Relaxed structures: AgCNSe

Biaxial strain was applied to AgCNSe in the (010) plane. Positive strain is tensile. The atoms and the rest of the lattice relaxed, so that the only stress is the imposed one.

AgCNSe (Pnnm), -2.4% biaxial strain in the (010) plane, relaxed in r2SCAN (VASP):
{"group": "Pnnm", "cell": {"a": 7.095, "b": 11.521, "c": 4.229}, "sites": [["Ag", "4g", 0.1766, 0.1393, 0], ["C", "4g", 0.1531, 0.3725, 0.5], ["N", "4g", 0.246, 0.4564, 0.5], ["Se", "4g", 0.0134, 0.2413, 0.5]]}

AgCNSe (Pnnm), -2.4% biaxial strain in the (010) plane, relaxed in PBEsol (VASP):
{"group": "Pnnm", "cell": {"a": 7.005, "b": 11.438, "c": 4.187}, "sites": [["Ag", "4g", 0.1879, 0.144, 0], ["C", "4g", 0.157, 0.3752, 0.5], ["N", "4g", 0.2456, 0.4624, 0.5], ["Se", "4g", 0.0219, 0.2399, 0.5]]}

AgCNSe (Pnnm), -1.2% biaxial strain in the (010) plane, relaxed in r2SCAN (VASP):
{"group": "Pnnm", "cell": {"a": 7.182, "b": 11.422, "c": 4.281}, "sites": [["Ag", "4g", 0.1776, 0.142, 0], ["C", "4g", 0.1523, 0.3727, 0.5], ["N", "4g", 0.2441, 0.4572, 0.5], ["Se", "4g", 0.0146, 0.2401, 0.5]]}

AgCNSe (Pnnm), -1.2% biaxial strain in the (010) plane, relaxed in PBEsol (VASP):
{"group": "Pnnm", "cell": {"a": 7.092, "b": 11.397, "c": 4.239}, "sites": [["Ag", "4g", 0.1923, 0.1477, 0], ["C", "4g", 0.1585, 0.3766, 0.5], ["N", "4g", 0.2443, 0.4647, 0.5], ["Se", "4g", 0.0272, 0.2398, 0.5]]}

AgCNSe (Pnnm), +1.2% biaxial strain in the (010) plane, relaxed in r2SCAN (VASP):
{"group": "Pnnm", "cell": {"a": 7.356, "b": 11.246, "c": 4.385}, "sites": [["Ag", "4g", 0.1797, 0.1472, 0], ["C", "4g", 0.1509, 0.3732, 0.5], ["N", "4g", 0.2401, 0.4592, 0.5], ["Se", "4g", 0.0178, 0.2377, 0.5]]}

AgCNSe (Pnnm), +1.2% biaxial strain in the (010) plane, relaxed in PBEsol (VASP):
{"group": "Pnnm", "cell": {"a": 7.264, "b": 11.303, "c": 4.342}, "sites": [["Ag", "4g", 0.1995, 0.155, 0], ["C", "4g", 0.1596, 0.3793, 0.5], ["N", "4g", 0.2405, 0.4691, 0.5], ["Se", "4g", 0.0361, 0.2394, 0.5]]}

AgCNSe (Pnnm), +2.4% biaxial strain in the (010) plane, relaxed in r2SCAN (VASP):
{"group": "Pnnm", "cell": {"a": 7.444, "b": 11.173, "c": 4.437}, "sites": [["Ag", "4g", 0.1816, 0.1501, 0], ["C", "4g", 0.1506, 0.3737, 0.5], ["N", "4g", 0.238, 0.4606, 0.5], ["Se", "4g", 0.0204, 0.2367, 0.5]]}

AgCNSe (Pnnm), +2.4% biaxial strain in the (010) plane, relaxed in PBEsol (VASP):
{"group": "Pnnm", "cell": {"a": 7.35, "b": 11.336, "c": 4.393}, "sites": [["Ag", "4g", 0.2089, 0.1605, 0], ["C", "4g", 0.1633, 0.3827, 0.5], ["N", "4g", 0.239, 0.4738, 0.5], ["Se", "4g", 0.0473, 0.2409, 0.5]]}

AgCNSe (Pnnm), +2.4% biaxial strain in the (010) plane, other dimensions held, relaxed in r2SCAN (VASP):
{"group": "Pnnm", "cell": {"a": 7.444, "b": 11.333, "c": 4.437}, "sites": [["Ag", "4g", 0.1909, 0.1523, 0], ["C", "4g", 0.1563, 0.3759, 0.5], ["N", "4g", 0.2401, 0.4631, 0.5], ["Se", "4g", 0.0301, 0.2391, 0.5]]}

AgCNSe (Pnnm), +2.4% biaxial strain in the (010) plane, other dimensions held, relaxed in PBEsol (VASP):
{"group": "Pnnm", "cell": {"a": 7.35, "b": 11.33, "c": 4.393}, "sites": [["Ag", "4g", 0.2083, 0.1602, 0], ["C", "4g", 0.1628, 0.3824, 0.5], ["N", "4g", 0.2387, 0.4736, 0.5], ["Se", "4g", 0.0466, 0.2407, 0.5]]}
